Relaxed structures: Y2AlInI8

In Y2AlInI8, every I atom was replaced by Cl or Br. Each began in the structure of Y2AlInI8, and the atoms and the lattice relaxed within its symmetry.

Y2AlInCl8 (P-1), unstable to distortion according to a learned potential, relaxed in rVV10 (our DFT code):
{"group": "P-1", "cell": {"a": 6.332, "b": 7.267, "c": 8.103, "alpha": 73.78, "beta": 71.44, "gamma": 85.42}, "sites": [["Al", "1e", 0.5, 0.5, 0], ["Cl", "2i", 0.1694, 0.3441, 0.3596], ["Cl", "2i", 0.1765, 0.3409, 0.8828], ["Cl", "2i", 0.2673, 0.8876, 0.2116], ["Cl", "2i", 0.2755, 0.9023, 0.7058], ["In", "1h", 0.5, 0.5, 0.5], ["Y", "1a", 0, 0, 0], ["Y", "1b", 0, 0, 0.5]]}

Y2AlInBr8 (P-1), unstable to distortion according to a learned potential, relaxed in rVV10 (our DFT code):
{"group": "P-1", "cell": {"a": 7.44, "b": 7.602, "c": 8.457, "alpha": 106.11, "beta": 106.5, "gamma": 104.52}, "sites": [["Al", "1e", 0.5, 0.5, 0], ["Br", "2i", 0.0071, 0.7342, 0.6854], ["Br", "2i", 0.0099, 0.7352, 0.1865], ["Br", "2i", 0.4127, 0.1644, 0.135], ["Br", "2i", 0.4133, 0.1607, 0.6524], ["In", "1h", 0.5, 0.5, 0.5], ["Y", "1a", 0, 0, 0], ["Y", "1b", 0, 0, 0.5]]}

Y2AlInBr8 (P-1), unstable to distortion according to a learned potential, relaxed in LDA (CP2K):
{"group": "P-1", "cell": {"a": 7.226, "b": 7.463, "c": 8.186, "alpha": 105.86, "beta": 106.48, "gamma": 106.22}, "sites": [["Al", "1e", 0.5, 0.5, 0], ["Br", "2i", 0.0009, 0.7337, 0.6838], ["Br", "2i", 0.0031, 0.2686, 0.8177], ["Br", "2i", 0.4205, 0.1678, 0.1379], ["Br", "2i", 0.421, 0.1649, 0.6556], ["In", "1h", 0.5, 0.5, 0.5], ["Y", "1a", 0, 0, 0], ["Y", "1b", 0, 0, 0.5]]}

Y2AlInBr8 (P-1), held on the lattice of Y2AlInI8, relaxed in r2SCAN+rVV10 (our DFT code):
{"group": "P-1", "cell": {"a": 8.101, "b": 8.39, "c": 8.842, "alpha": 105.26, "beta": 105.83, "gamma": 110.54}, "sites": [["Al", "1e", 0.5, 0.5, 0], ["Br", "2i", 0.0014, 0.7706, 0.1931], ["Br", "2i", 0.0071, 0.2335, 0.3101], ["Br", "2i", 0.3958, 0.1829, 0.1351], ["Br", "2i", 0.3958, 0.1825, 0.6542], ["In", "1h", 0.5, 0.5, 0.5], ["Y", "1a", 0, 0, 0], ["Y", "1b", 0, 0, 0.5]]}

Y2AlInBr8 (P-1), held on the lattice of Y2AlInI8, relaxed in rVV10 (our DFT code):
{"group": "P-1", "cell": {"a": 8.063, "b": 8.33, "c": 8.927, "alpha": 105.52, "beta": 106.07, "gamma": 109.26}, "sites": [["Al", "1e", 0.5, 0.5, 0], ["Br", "2i", 0.0031, 0.7659, 0.1924], ["Br", "2i", 0.0041, 0.2374, 0.3103], ["Br", "2i", 0.398, 0.1785, 0.1351], ["Br", "2i", 0.398, 0.178, 0.6531], ["In", "1h", 0.5, 0.5, 0.5], ["Y", "1a", 0, 0, 0], ["Y", "1b", 0, 0, 0.5]]}
